Relaxed structures: Mo3VS6Se2

One point defect at a time was put into Mo3VS6Se2: S vacancy (site 3 of 6); S-on-Se antisite (site 1 of 2); O interstitial. The perfect cell has 36 atoms. Its lattice was held, and the atoms relaxed.

Mo3VS6Se2 (P3m1), spin-polarized, relaxed in r2SCAN+D3(BJ):
{"group": "P3m1", "cell": {"a": 3.203, "c": 24.806}, "sites": [["Mo", "1a", 0, 0, 0.3812], ["Mo", "1b", "1/3", "2/3", 0.1254], ["Mo", "1b", "1/3", "2/3", 0.6267], ["S", "1a", 0, 0, 0.187], ["S", "1a", 0, 0, 0.5646], ["S", "1a", 0, 0, 0.6889], ["S", "1b", "1/3", "2/3", 0.4427], ["S", "1b", "1/3", "2/3", 0.8122], ["S", "1b", "1/3", "2/3", 0.9306], ["Se", "1a", 0, 0, 0.0567], ["Se", "1b", "1/3", "2/3", 0.3126], ["V", "1a", 0, 0, 0.8714]]}

A neutral S vacancy (site 3 of 6) in Mo3VS6Se2 (P3m1), 36-atom cell, spin-polarized, relaxed in r2SCAN+D3(BJ):
{"group": "P31m", "cell": {"a": 5.547, "c": 24.806}, "sites": [["Mo", "1a", 0, 0, 0.6183], ["Mo", "2b", "1/3", "2/3", 0.6183], ["Mo", "3c", 0, 0.3333, 0.8745], ["Mo", "3c", 0, 0.3371, 0.3734], ["S", "1a", 0, 0, 0.3145], ["S", "1a", 0, 0, 0.8128], ["S", "2b", "1/3", "2/3", 0.3106], ["S", "2b", "1/3", "2/3", 0.4355], ["S", "2b", "1/3", "2/3", 0.8128], ["S", "3c", 0, 0.3331, 0.1881], ["S", "3c", 0, 0.3333, 0.5567], ["S", "3c", 0, 0.3335, 0.0697], ["Se", "1a", 0, 0, 0.9431], ["Se", "2b", "1/3", "2/3", 0.9431], ["Se", "3c", 0, 0.3333, 0.687], ["V", "1a", 0, 0, 0.1289], ["V", "2b", "1/3", "2/3", 0.129]]}

A neutral S vacancy (site 3 of 6) in Mo3VS6Se2 (P3m1), 36-atom cell, spin-polarized, relaxed in rVV10:
{"group": "P31m", "cell": {"a": 5.631, "c": 24.922}, "sites": [["Mo", "1a", 0, 0, 0.3822], ["Mo", "2b", "1/3", "2/3", 0.3822], ["Mo", "3c", 0, "1/3", 0.1252], ["Mo", "3c", 0, 0.3387, 0.627], ["S", "1a", 0, 0, 0.1873], ["S", "1a", 0, 0, 0.686], ["S", "2b", "1/3", "2/3", 0.1873], ["S", "2b", "1/3", "2/3", 0.5642], ["S", "2b", "1/3", "2/3", 0.6905], ["S", "3c", 0, 0.333, 0.8114], ["S", "3c", 0, 0.3333, 0.4443], ["S", "3c", 0, 0.3335, 0.9305], ["Se", "1a", 0, 0, 0.0554], ["Se", "2b", "1/3", "2/3", 0.0554], ["Se", "3c", 0, 0.3332, 0.3125], ["V", "1a", 0, 0, 0.8709], ["V", "2b", "1/3", "2/3", 0.8707]]}

A neutral S-on-Se antisite (site 1 of 2) in Mo3VS6Se2 (P3m1), 36-atom cell, spin-polarized, relaxed in r2SCAN+D3(BJ):
{"group": "P31m", "cell": {"a": 5.547, "c": 24.806}, "sites": [["Mo", "1a", 0, 0, 0.3736], ["Mo", "1a", 0, 0, 0.874], ["Mo", "2b", "1/3", "2/3", 0.3736], ["Mo", "2b", "1/3", "2/3", 0.8739], ["Mo", "3c", 0, 0.6701, 0.6203], ["S", "1a", 0, 0, 0.0691], ["S", "1a", 0, 0, 0.1876], ["S", "1a", 0, 0, 0.5576], ["S", "1a", 0, 0, 0.6824], ["S", "2b", "1/3", "2/3", 0.0691], ["S", "2b", "1/3", "2/3", 0.1876], ["S", "2b", "1/3", "2/3", 0.559], ["S", "3c", 0, 0.6666, 0.4357], ["S", "3c", 0, 0.6667, 0.3114], ["S", "3c", 0, 0.6671, 0.8123], ["Se", "2b", "1/3", "2/3", 0.6889], ["Se", "3c", 0, 0.6665, 0.9426], ["V", "3c", 0, "2/3", 0.1284]]}

A neutral S-on-Se antisite (site 1 of 2) in Mo3VS6Se2 (P3m1), 36-atom cell, spin-polarized, relaxed in rVV10:
{"group": "P31m", "cell": {"a": 5.631, "c": 24.922}, "sites": [["Mo", "1a", 0, 0, 0.1258], ["Mo", "1a", 0, 0, 0.6269], ["Mo", "2b", "1/3", "2/3", 0.1259], ["Mo", "2b", "1/3", "2/3", 0.6269], ["Mo", "3c", 0, 0.6702, 0.3799], ["S", "1a", 0, 0, 0.3172], ["S", "1a", 0, 0, 0.4433], ["S", "1a", 0, 0, 0.812], ["S", "1a", 0, 0, 0.9311], ["S", "2b", "1/3", "2/3", 0.4417], ["S", "2b", "1/3", "2/3", 0.812], ["S", "2b", "1/3", "2/3", 0.9311], ["S", "3c", 0, 0.6666, 0.5642], ["S", "3c", 0, 0.6667, 0.6897], ["S", "3c", 0, 0.6671, 0.188], ["Se", "2b", "1/3", "2/3", 0.3103], ["Se", "3c", 0, 0.6665, 0.0561], ["V", "3c", 0, 0.6667, 0.8715]]}

A neutral O interstitial in Mo3VS6Se2 (P3m1), 36-atom cell, spin-polarized, relaxed in r2SCAN+D3(BJ) (doubtful: the cells may differ in a second way, such as a distortion that only some of them made, so their differences needn't come from the stated change):
{"group": "P31m", "cell": {"a": 5.547, "c": 24.806}, "sites": [["Mo", "1a", 0, 0, 0.3757], ["Mo", "1a", 0, 0, 0.61], ["Mo", "2b", "1/3", "2/3", 0.3756], ["Mo", "2b", "1/3", "2/3", 0.6097], ["Mo", "3c", 0, 0.3196, 0.8582], ["O", "1a", 0, 0, 0.9006], ["S", "1a", 0, 0, 0.0857], ["S", "1a", 0, 0, 0.1962], ["S", "1a", 0, 0, 0.7924], ["S", "2b", "1/3", "2/3", 0.0802], ["S", "2b", "1/3", "2/3", 0.2], ["S", "2b", "1/3", "2/3", 0.7985], ["S", "3c", 0, 0.333, 0.5487], ["S", "3c", 0, 0.6665, 0.4373], ["S", "3c", 0, 0.667, 0.3136], ["Se", "1a", 0, 0, 0.0007], ["Se", "2b", "1/3", "2/3", 0.9277], ["Se", "3c", 0, 0.3342, 0.6783], ["V", "3c", 0, 0.6532, 0.1405]]}

A neutral O interstitial in Mo3VS6Se2 (P3m1), 36-atom cell, spin-polarized, relaxed in rVV10 (doubtful: the cells may differ in a second way, such as a distortion that only some of them made, so their differences needn't come from the stated change):
{"group": "P31m", "cell": {"a": 5.631, "c": 24.922}, "sites": [["Mo", "1a", 0, 0, 0.3906], ["Mo", "1a", 0, 0, 0.6244], ["Mo", "2b", "1/3", "2/3", 0.3909], ["Mo", "2b", "1/3", "2/3", 0.6244], ["Mo", "3c", 0, 0.3202, 0.1416], ["O", "1a", 0, 0, 0.099], ["S", "1a", 0, 0, 0.208], ["S", "1a", 0, 0, 0.8033], ["S", "1a", 0, 0, 0.9138], ["S", "2b", "1/3", "2/3", 0.2017], ["S", "2b", "1/3", "2/3", 0.7995], ["S", "2b", "1/3", "2/3", 0.9199], ["S", "3c", 0, 0.333, 0.4523], ["S", "3c", 0, 0.6665, 0.5623], ["S", "3c", 0, 0.667, 0.687], ["Se", "1a", 0, 0, 0.0005], ["Se", "2b", "1/3", "2/3", 0.0708], ["Se", "3c", 0, 0.3343, 0.3213], ["V", "3c", 0, 0.6524, 0.8592]]}
